Relaxed structures: HgGa2S4

In HgGa2S4, one Hg atom in 5 was replaced by Al, Zn or In. All runs used one cell of 35 atoms, in which the atoms and the lattice relaxed.

Al substituting for Hg in HgGa2S4 (I-4), 1 in 5, relaxed in PBE:
{"group": "I-4", "cell": {"a": 12.569, "c": 10.467}, "sites": [["Al", "2a", 0, 0, 0], ["Ga", "2b", 0, 0, 0.5], ["Ga", "2d", 0, 0.5, 0.75], ["Ga", "8g", 0.0936, 0.7996, 0.2504], ["Ga", "8g", 0.1016, 0.2975, 0.0077], ["Hg", "8g", 0.095, 0.3016, 0.503], ["S", "8g", 0.0365, 0.6532, 0.1377], ["S", "8g", 0.0491, 0.1367, 0.3638], ["S", "8g", 0.0563, 0.1448, 0.8815], ["S", "8g", 0.0705, 0.6431, 0.6384], ["S", "8g", 0.2432, 0.2564, 0.1421]]}

Zn substituting for Hg in HgGa2S4 (I-4), 1 in 5, relaxed in PBE:
{"group": "I-4", "cell": {"a": 12.48, "c": 10.453}, "sites": [["Ga", "2b", 0, 0, 0.5], ["Ga", "2d", 0, 0.5, 0.75], ["Ga", "8g", 0.0976, 0.8014, 0.2482], ["Ga", "8g", 0.1002, 0.2961, 0.0025], ["Hg", "8g", 0.0973, 0.3015, 0.5013], ["S", "8g", 0.0366, 0.6532, 0.1375], ["S", "8g", 0.0479, 0.1376, 0.3636], ["S", "8g", 0.054, 0.1506, 0.8754], ["S", "8g", 0.0667, 0.645, 0.6373], ["S", "8g", 0.2409, 0.2547, 0.1392], ["Zn", "2a", 0, 0, 0]]}

In substituting for Hg in HgGa2S4 (I-4), 1 in 5, relaxed in PBE:
{"group": "I-4", "cell": {"a": 12.763, "c": 10.344}, "sites": [["Ga", "2b", 0, 0, 0.5], ["Ga", "2c", 0, 0.5, 0.25], ["Ga", "8g", 0.0986, 0.7981, 0.7484], ["Ga", "8g", 0.1002, 0.3024, 0.9979], ["Hg", "8g", 0.0998, 0.2994, 0.4983], ["In", "2a", 0, 0, 0], ["S", "8g", 0.0386, 0.6555, 0.8638], ["S", "8g", 0.0439, 0.1376, 0.6364], ["S", "8g", 0.0586, 0.1608, 0.1335], ["S", "8g", 0.0624, 0.6435, 0.3631], ["S", "8g", 0.2379, 0.2571, 0.863]]}
